Ba3SrIn4P4 (I4mm)

This crystal was built from SrInP (P4/nmm) by replacing 75% of the Sr by Ba in an ordered pattern.

PBEsol: plane-wave DFT (our DFT code), gave the structure
HSE06: hybrid DFT (our DFT code), relaxed for itself
PET-MAD-S 1.6: machine-learned potential, relaxed for itself

Computing times, on virtual CPUs of a shared AMD EPYC server
Method | k-points | One run
PBEsol (our DFT code) | 5×5×5 | 52 s on 1 CPU
SCAN+rVV10 (VASP) | 5×5×5 | not given
r2SCAN (our DFT code) | 5×5×5 | 67 s on 1 CPU
HSE06 (our DFT code) | 5×5×5 | 90 s on 8 CPUs
PET-MAD-S 1.6 | n/a | under 1 s on 1 CPU
One run is the wall time to compute the 12-atom cell from scratch, at fixed geometry with those k-points, plus any analysis of its bands, orbitals and charges, which differs between methods.

The formation energy's elemental references include orthorhombic P. HSE06 tends to make a metal's bands too wide and its moments too large, so a GGA is often nearer to measurement. The density of states is a broadened average over interpolated bands, and can be 20% or more from the value at the Fermi level itself.

Formation energy (eV/atom): PBEsol gives −0.682, HSE06 gives −0.765, PET-MAD-S 1.6 gives −0.839
Volume per atom (Å³): PBEsol gives 30.68, HSE06 gives 32.34, PET-MAD-S 1.6 gives 32.37
Bulk modulus (GPa): PBEsol gives 36, PET-MAD-S 1.6 gives 34
Density of states within 0.4 eV of E_F (states/eV per atom): PBEsol gives 0.33, HSE06 gives 0.19

It has no band gap in PBEsol, and the states at the Fermi level are mainly P p and In p. It has none in HSE06 either.

At 0 K, PBEsol finds no imaginary vibration at the zone centre. Its PBEsol energy of mixing from SrInP and BaInP in the P4/nmm structure is +8 meV/atom.

The crystal is tetragonal (I4mm). Its primitive cell in POSCAR format:
Ba3SrIn4P4
1.0
-4.4517 4.4517 0
-4.4517 -4.4517 0
4.4517 0 9.2895
P Ba Sr In
4 3 1 4
Direct
0.1623 0.1623 0.8246
0.6623 0.6623 0.8246
0.3347 0.8347 0.1695
0.841 0.341 0.1819
0.8325 0.8325 0.1649
0.3325 0.3325 0.1649
0.6672 0.1672 0.8344
0.1671 0.6671 0.8342
0.0296 0.0296 0.5592
0.5296 0.5296 0.5592
0.4681 0.9681 0.4362
0.9732 0.4732 0.4464